Monoclinic BiSbWO6 from first principles

This crystal was derived from Bi2WO6 (C2/m) by replacing 50% of the Bi by Sb in an ordered pattern.

Structure relaxed by PBEsol in the program VASP. Also run on that structure: the hybrid HSE06 (VASP). Relaxed separately: the machine-learned potential PET-OMAD-S.

Computing times, on virtual CPUs of a shared Intel Xeon server
Method | k-points | One run
PBEsol (VASP) | 6×3×6 | 3.7 min on 4 CPUs
r2SCAN (VASP) | 6×3×6 | 4.2 min on 6 CPUs
TASK (VASP) | 6×3×6 | 3.5 min on 6 CPUs
HSE06 (VASP) | 3×2×3 | 12 min on 16 CPUs
PET-OMAD-S | n/a | under 1 s on 1 CPU
One run is the wall time to compute the 18-atom cell from scratch, at fixed geometry with those k-points, plus any analysis of its bands, orbitals and charges, which differs between methods.

A machine-learned potential finds that this structure, once disturbed, distorts and gains at least 25 meV per atom. Spin-orbit coupling is left out of the properties listed below, though the crystal holds Bi, Sb and W.

Property | Method and value
Band gap (eV) | PBEsol gives 1.41, HSE06 gives 2.37
Formation energy (eV/atom) | PBEsol gives −1.740
Volume per atom (Å³) | PBEsol gives 13.52, PET-OMAD-S gives 13.53

In PBEsol the gap is indirect; the valence edge is mainly O p; the conduction edge is mainly W d.

At 0 K, PET-OMAD-S finds it unstable, with imaginary vibration at the zone centre (down to 139i cm⁻¹).

Monoclinic, Cm (No. 8), with a = 16.130 Å, b = 3.774 Å, c = 8.174 Å, β = 102.0°
O 2a (0.0075, 0, 0.691), 2a (0.9863, 0, 0.314), 2a (0.2337, 0, 0.378), 2a (0.7666, 0, 0.637), 2a (0.2522, 0, 0.880), 2a (0.7440, 0, 0.112), 2a (0.3867, 0, 0.158), 2a (0.6101, 0, 0.849), 2a (0.4189, 0, 0.493), 2a (0.5757, 0, 0.511), 2a (0.4270, 0, 0.835), 2a (0.5694, 0, 0.166)
W 2a (0.4963, 0, 0.298), 2a (0.5048, 0, 0.705)
Sb 2a (0.1699, 0, 0.046), 2a (0.1890, 0, 0.600)
Bi 2a (0.8401, 0, 0.938), 2a (0.8217, 0, 0.390)